Sc4CuZnGa2 (R-3m)

The starting structure is a calculated one from the Alexandria database (agm004797506).

VASP relaxed the cell in r2SCAN, with PBE PAW potentials (Sc_sv, Cu, Zn, Ga_d), a 500 eV cutoff, Gaussian smearing of 0.1 eV. That geometry also served for vdW-DF3-opt1 (Quantum ESPRESSO). A copy was also relaxed with PBEsol (VASP) and the machine-learned potential PET-OMat-S.

Computing times, on virtual CPUs of a shared Intel Xeon server
Method | k-points | One run
r2SCAN (VASP) | 9×9×9 | not given
r2SCAN (GPAW) | 9×9×9 | 30 min on 8 CPUs
PBEsol (VASP) | 9×9×9 | not given
vdW-DF3-opt1 (Quantum ESPRESSO) | 9×9×9 | not given
PET-OMat-S | n/a | under 1 s on 1 CPU
One run is the wall time to compute the 8-atom cell from scratch, at fixed geometry with those k-points, plus any analysis of its bands, orbitals and charges, which differs between methods.

vdW-DF3-opt1 is a nonlocal van der Waals functional of the third generation, whose exchange and kernel were fitted together to molecular dimers. The density of states is a broadened average over interpolated bands, and can be 20% or more from the value at the Fermi level itself.

data_Sc4CuZnGa2
_symmetry_space_group_name_H-M 'R-3m'
_symmetry_Int_Tables_number 166
_cell_length_a 4.691
_cell_length_b 4.691
_cell_length_c 22.986
_cell_angle_alpha 90
_cell_angle_beta 90
_cell_angle_gamma 120
loop_
_atom_site_label
_atom_site_fract_x
_atom_site_fract_y
_atom_site_fract_z
Sc1 0 0 0.1231
Sc2 0 0 0.3732
Cu1 0 0 0
Zn1 0 0 0.5
Ga1 0 0 0.2493

Property | r2SCAN | PBEsol | PET-OMat-S | vdW-DF3-opt1
Formation energy (eV/atom) | −0.539 | −0.511 | −0.492 | n/a
Volume per atom (Å³) | 18.25 | 17.75 | 18.48 | n/a
Bulk modulus (GPa) | n/a | n/a | 81 | n/a
Density of states at E_F (states/eV per atom) | 0.65 | 0.77 | n/a | 0.80

It has no band gap in r2SCAN, and the states at the Fermi level are mainly Sc d.

At 0 K, PET-OMat-S finds no imaginary vibration in a supercell of 64 atoms.